Relaxed structures: La2PdAgGe2

One point defect at a time was put into La2PdAgGe2: Pd vacancy; La vacancy; N interstitial. The perfect cell has 24 atoms. Its lattice was held, and the atoms relaxed.

La2PdAgGe2 (P-6m2), relaxed in PBEsol:
{"group": "P-6m2", "cell": {"a": 4.39, "c": 8.228}, "sites": [["Ag", "1f", "2/3", "1/3", 0.5], ["Ge", "1d", "1/3", "2/3", 0.5], ["Ge", "1e", "2/3", "1/3", 0], ["La", "2g", 0, 0, 0.2403], ["Pd", "1c", "1/3", "2/3", 0]]}

A neutral Pd vacancy in La2PdAgGe2 (P-6m2), 24-atom cell, relaxed in r2SCAN:
{"group": "P-6m2", "cell": {"a": 8.841, "c": 8.434}, "sites": [["Ag", "1b", 0, 0, 0.5], ["Ag", "3k", 0.0006, 0.5003, 0.5], ["Ge", "1a", 0, 0, 0], ["Ge", "1d", "1/3", "2/3", 0.5], ["Ge", "3j", 0.5032, 0.0065, 0], ["Ge", "3k", 0.3323, 0.1661, 0.5], ["La", "2i", "2/3", "1/3", 0.243], ["La", "6n", 0.1661, 0.3323, 0.2397], ["Pd", "3j", 0.3328, 0.1664, 0]]}

A neutral Pd vacancy in La2PdAgGe2 (P-6m2), 24-atom cell, relaxed in PBEsol:
{"group": "P-6m2", "cell": {"a": 8.78, "c": 8.228}, "sites": [["Ag", "1f", "2/3", "1/3", 0.5], ["Ag", "3k", 0.1663, 0.3326, 0.5], ["Ge", "1b", 0, 0, 0.5], ["Ge", "1e", "2/3", "1/3", 0], ["Ge", "3j", 0.1691, 0.3382, 0], ["Ge", "3k", 0.5004, 0.0009, 0.5], ["La", "2h", "1/3", "2/3", 0.2431], ["La", "6n", 0.3345, 0.1673, 0.24], ["Pd", "3j", 0.5003, 0.0006, 0]]}

A neutral La vacancy in La2PdAgGe2 (P-6m2), 24-atom cell, relaxed in r2SCAN:
{"group": "P3m1", "cell": {"a": 8.841, "c": 8.434}, "sites": [["Ag", "1c", "2/3", "1/3", 0.5004], ["Ag", "3d", 0.1702, 0.3405, 0.5157], ["Ge", "1a", 0, 0, 0.5046], ["Ge", "1c", "2/3", "1/3", 0.0042], ["Ge", "3d", 0.168, 0.336, 0.9982], ["Ge", "3d", 0.5013, 0.0026, 0.4834], ["La", "1b", "1/3", "2/3", 0.239], ["La", "3d", 0.3283, 0.1641, 0.2445], ["La", "3d", 0.3391, 0.1695, 0.7607], ["Pd", "1a", 0, 0, 0.9868], ["Pd", "3d", 0.5005, 0.0011, 0.9994]]}

A neutral La vacancy in La2PdAgGe2 (P-6m2), 24-atom cell, relaxed in PBEsol:
{"group": "P3m1", "cell": {"a": 8.78, "c": 8.228}, "sites": [["Ag", "1b", "1/3", "2/3", 0.4823], ["Ag", "3d", 0.3246, 0.1623, 0.5249], ["Ge", "1b", "1/3", "2/3", 0.0384], ["Ge", "1c", "2/3", "1/3", 0.5334], ["Ge", "3d", 0.1665, 0.3331, 0.4733], ["Ge", "3d", 0.3276, 0.1638, 0.9833], ["La", "1a", 0, 0, 0.232], ["La", "3d", 0.0173, 0.5087, 0.7623], ["La", "3d", 0.5088, 0.0176, 0.2464], ["Pd", "1c", "2/3", "1/3", 0.9722], ["Pd", "3d", 0.1683, 0.3365, 0.004]]}

A neutral N interstitial in La2PdAgGe2 (P-6m2), 24-atom cell, relaxed in r2SCAN:
{"group": "P3m1", "cell": {"a": 8.841, "c": 8.434}, "sites": [["Ag", "1c", "2/3", "1/3", 0.4948], ["Ag", "3d", 0.1663, 0.3325, 0.525], ["Ge", "1a", 0, 0, 0.5013], ["Ge", "1c", "2/3", "1/3", 0.0251], ["Ge", "3d", 0.0041, 0.502, 0.4836], ["Ge", "3d", 0.1657, 0.3313, 0.9913], ["La", "1b", "1/3", "2/3", 0.2485], ["La", "1b", "1/3", "2/3", 0.7662], ["La", "3d", 0.3194, 0.1597, 0.2554], ["La", "3d", 0.3566, 0.1783, 0.767], ["N", "1c", "2/3", "1/3", 0.7966], ["Pd", "1a", 0, 0, 0.0092], ["Pd", "3d", 0.0037, 0.5018, 0.0304]]}

A neutral N interstitial in La2PdAgGe2 (P-6m2), 24-atom cell, relaxed in PBEsol:
{"group": "P3m1", "cell": {"a": 8.78, "c": 8.228}, "sites": [["Ag", "1b", "1/3", "2/3", 0.4955], ["Ag", "3d", 0.333, 0.1665, 0.5306], ["Ge", "1b", "1/3", "2/3", 0.0293], ["Ge", "1c", "2/3", "1/3", 0.5062], ["Ge", "3d", 0.165, 0.33, 0.4754], ["Ge", "3d", 0.3349, 0.1674, 0.986], ["La", "1a", 0, 0, 0.248], ["La", "1a", 0, 0, 0.7664], ["La", "3d", 0.0234, 0.5117, 0.7678], ["La", "3d", 0.5089, 0.0179, 0.2552], ["N", "1b", "1/3", "2/3", 0.7931], ["Pd", "1c", "2/3", "1/3", 0.0084], ["Pd", "3d", 0.1648, 0.3295, 0.0361]]}
